Relaxed structures: NaBiSeTe

One point defect at a time was put into NaBiSeTe: Na vacancy; Bi-on-Te antisite. The perfect cell has 28 atoms. Its lattice was held, and the atoms relaxed.

A neutral Na vacancy in NaBiSeTe (R3m), 28-atom cell, spin-polarized, relaxed in PBE (VASP):
{"group": "R3", "cell": {"a": 11.552, "c": 22.206}, "sites": [["Bi", "3a", 0, 0, 0.864], ["Bi", "9b", 0.0421, 0.2382, 0.5303], ["Bi", "9b", 0.1356, 0.7072, 0.8625], ["Na", "9b", 0.0508, 0.2417, 0.0149], ["Na", "9b", 0.1432, 0.7165, 0.3483], ["Se", "3a", 0, 0, 0.6044], ["Se", "9b", 0.0514, 0.2468, 0.2704], ["Se", "9b", 0.1448, 0.7171, 0.6052], ["Te", "3a", 0, 0, 0.114], ["Te", "9b", 0.0502, 0.2383, 0.7799], ["Te", "9b", 0.1429, 0.7166, 0.1118]]}

A neutral Bi-on-Te antisite in NaBiSeTe (R3m), 28-atom cell, spin-polarized, relaxed in PBE (VASP):
{"group": "R3", "cell": {"a": 11.552, "c": 22.206}, "sites": [["Bi", "3a", 0, 0, 0.0076], ["Bi", "3a", 0, 0, 0.2503], ["Bi", "9b", 0.0488, 0.2394, 0.6737], ["Bi", "9b", 0.148, 0.715, 0.0046], ["Na", "3a", 0, 0, 0.4922], ["Na", "9b", 0.0547, 0.2512, 0.1544], ["Na", "9b", 0.1414, 0.7121, 0.4914], ["Se", "3a", 0, 0, 0.748], ["Se", "9b", 0.0516, 0.2385, 0.4143], ["Se", "9b", 0.1519, 0.721, 0.7497], ["Te", "9b", 0.0475, 0.2394, 0.9226], ["Te", "9b", 0.141, 0.7144, 0.2565]]}
